Relaxed structures: Sc2NiZn3

One point defect at a time was put into Sc2NiZn3: Sc-on-Ni antisite; Sc-on-Zn antisite. The perfect cell has 24 atoms. Its lattice was held, and the atoms relaxed.

Sc2NiZn3 (R-3m), relaxed in PBEsol (VASP):
{"group": "R-3m", "cell": {"a": 5.065, "c": 12.459}, "sites": [["Ni", "3a", 0, 0, 0], ["Sc", "6c", 0, 0, 0.3742], ["Zn", "9d", 0, 0.5, 0.5]]}

A neutral Sc-on-Ni antisite in Sc2NiZn3 (R-3m), 24-atom cell, relaxed in r2SCAN (VASP):
{"group": "R-3m", "cell": {"a": 10.202, "c": 12.551}, "sites": [["Ni", "9e", 0, 0.5, 0], ["Sc", "3a", 0, 0, 0], ["Sc", "6c", 0, 0, 0.3752], ["Sc", "18h", 0.0129, 0.5065, 0.3738], ["Zn", "18g", 0, 0.2492, 0.5], ["Zn", "18h", 0.0859, 0.1719, 0.1732]]}

A neutral Sc-on-Ni antisite in Sc2NiZn3 (R-3m), 24-atom cell, relaxed in PBEsol (VASP):
{"group": "R-3m", "cell": {"a": 10.13, "c": 12.459}, "sites": [["Ni", "9e", 0, 0.5, 0], ["Sc", "3a", 0, 0, 0], ["Sc", "6c", 0, 0, 0.3753], ["Sc", "18h", 0.0123, 0.5061, 0.3736], ["Zn", "18g", 0, 0.2492, 0.5], ["Zn", "18h", 0.0856, 0.1712, 0.1736]]}

A neutral Sc-on-Zn antisite in Sc2NiZn3 (R-3m), 24-atom cell, relaxed in r2SCAN (VASP):
{"group": "C2/m", "cell": {"a": 10.233, "b": 10.202, "c": 7.225, "beta": 90.24}, "sites": [["Ni", "4h", 0, 0.2565, 0.5], ["Ni", "4i", 0.2495, 0.5, 0], ["Sc", "2a", 0, 0, 0], ["Sc", "4i", 0.1222, 0.5, 0.6235], ["Sc", "4i", 0.1275, 0, 0.62], ["Sc", "8j", 0.1276, 0.2597, 0.8688], ["Zn", "2b", 0, 0.5, 0], ["Zn", "4f", 0.25, 0.25, 0.5], ["Zn", "8j", 0.127, 0.1284, 0.2587], ["Zn", "8j", 0.127, 0.3761, 0.2483]]}

A neutral Sc-on-Zn antisite in Sc2NiZn3 (R-3m), 24-atom cell, relaxed in PBEsol (VASP):
{"group": "C2/m", "cell": {"a": 10.158, "b": 10.13, "c": 7.173, "beta": 90.22}, "sites": [["Ni", "4h", 0, 0.2562, 0.5], ["Ni", "4i", 0.2495, 0.5, 0.9989], ["Sc", "2a", 0, 0, 0], ["Sc", "4i", 0.1223, 0.5, 0.6236], ["Sc", "4i", 0.127, 0, 0.6207], ["Sc", "8j", 0.1273, 0.2591, 0.8689], ["Zn", "2b", 0, 0.5, 0], ["Zn", "4f", 0.25, 0.25, 0.5], ["Zn", "8j", 0.127, 0.376, 0.2482], ["Zn", "8j", 0.1273, 0.1282, 0.2583]]}
